Computed properties of Zr4TaC4 (I4/m)

Zr4TaC4 was modelled from Zr4NbC4 (I4/m) by replacing Nb by Ti, then replacing Ti by Ta.

We optimised the atoms and lattice with plane-wave r2SCAN in our DFT code, keeping the symmetry. We then ran the hybrid HISS+SOC (our DFT code) on the result. For comparison we relaxed it with PBEsol (our DFT code).

Computing times, on virtual CPUs of a shared Intel Xeon server
Method | k-points | One run
r2SCAN (our DFT code) | 7×7×7 | 59 s on 1 CPU
r2SCAN (GPAW) | 7×7×7 | not given
PBEsol (our DFT code) | 7×7×7 | 56 s on 1 CPU
OFR2 (VASP) | 7×7×7 | not given
r2SCAN+SOC (our DFT code) | 7×7×7 | 1.7 min on 2 CPUs
HSE06 (our DFT code) | 7×7×7 | 56 s on 6 CPUs
HISS+SOC (our DFT code) | 7×7×7 | 3.8 min on 16 CPUs
RPA@r2SCAN (VASP) | n/a | not given
One run is the wall time to compute the 9-atom cell from scratch, at fixed geometry with those k-points, plus any analysis of its bands, orbitals and charges, which differs between methods. The RPA's time for a cell covers about twenty starts of its program, on the primitive cell and several k-meshes, which count as one run.

The formation energy's elemental references include diamond-cubic C. HISS+SOC tends to make a metal's bands too wide and its moments too large, so a GGA is often nearer to measurement. HISS is a doubly range-separated hybrid on PBE, with exact exchange only at middle range. The density of states is a broadened average over interpolated bands, and can be 20% or more from the value at the Fermi level itself.

The crystal is tetragonal (I4/m). Its primitive cell in fractional coordinates:
a, b, c = 5.68, 5.68, 5.68 Å; α, β, γ = 100.03°, 100.03°, 130.66°
C 0.0934 0.7094 0.8028
C 0.9066 0.2906 0.1972
C 0.2906 0.0934 0.3841
C 0.7094 0.9066 0.6159
Zr 0.1918 0.3921 0.5839
Zr 0.8082 0.6079 0.4161
Zr 0.6079 0.1918 0.7998
Zr 0.3921 0.8082 0.2002
Ta 0 0 0

Property | Method and value
Formation energy (eV/atom) | r2SCAN gives −0.918, PBEsol gives −0.819
Volume per atom (Å³) | r2SCAN gives 14.03, PBEsol gives 13.67
Density of states at E_F (states/eV per atom) | r2SCAN gives 0.46, PBEsol gives 0.47, HISS+SOC gives 0.36
Highest phonon at Γ (cm⁻¹) | PBEsol gives 647

It has no band gap in r2SCAN, and the states at the Fermi level are mainly Zr d and Ta d. It has none in HSE06 or HISS+SOC either.

At 0 K, PBEsol finds no imaginary vibration at the zone centre. The RPA's numerical error is about 5 meV per atom in a crystal with a clear gap and 15 in one without, or at times three times that, so it doesn't resolve smaller differences. In RPA@r2SCAN (VASP), at the r2SCAN geometry, this crystal's formation energy from the elements is −0.861 eV/atom.